LaCu2GaGe (I4mm)

LaCu2GaGe was built from LaRh2GaGe (I4mm) by replacing Rh by Cu.

r2SCAN: meta-GGA DFT (our DFT code), gave the structure
HSE06: hybrid DFT (our DFT code), relaxed for itself

Computing times, on virtual CPUs of a shared Intel Xeon server
Method | k-points | One run
r2SCAN (our DFT code) | 9×9×9 | 93 s on 1 CPU
OFR2 (VASP) | 9×9×9 | not given
r2SCAN+SOC (our DFT code) | 9×9×9 | 2.3 min on 16 CPUs
HSE06 (our DFT code) | 7×7×7 | 95 s on 4 CPUs
One run is the wall time to compute the 5-atom cell from scratch, at fixed geometry with those k-points, plus any analysis of its bands, orbitals and charges, which differs between methods.

The plasma energy is the unscreened one, from the bands' slopes on the Fermi surface, which was sampled on a fine grid of its own, and not on the k-mesh. It is not the plasmon's energy, which is shifted by transitions between bands. Among metals that have been measured, Drude fits to optical data mostly come within 10% of such values for simple and noble metals. They are up to about 40% lower for transition metals and their compounds, and lower still for strongly correlated ones. The mean over directions is a root mean square. The resistivity is only the part that phonons cause in a perfect, ordered crystal, by the Boltzmann equation with harmonic phonons and no thermal expansion. In tests, half of 74 compounds measured 1.1 to 2 times r2SCAN's value, or 1.2 to 2.1 times PBEsol's, in part from their defects. A quarter measured more, carbides often several times as much, and a few about a third less than was computed. The mean over directions is the inverse of the mean conductivity, and is near a polycrystal's value. HSE06 tends to make a metal's bands too wide and its moments too large, so a GGA is often nearer to measurement.

The crystal is tetragonal, I4mm (No. 107), with a = 4.245 Å, c = 10.114 Å. Its sites are Ga 2a (0, 0, 0.6282); Ge 2a (0, 0, 0.3745); Cu 4b (0, 1/2, 0.2512); La 2a (0, 0, 0.9993).

Formation energy (eV/atom): r2SCAN gives −0.560, HSE06 gives −0.579
Volume per atom (Å³): r2SCAN gives 18.22, HSE06 gives 18.48
Resistivity from phonons at 300 K (mean over directions), in μΩ cm: r2SCAN gives 14.4
Drude plasma energy (mean over directions), in eV: r2SCAN gives 5.44

It has no band gap in r2SCAN. It has none in HSE06 either.

At 0 K, r2SCAN finds no imaginary vibration in a supercell of 135 atoms.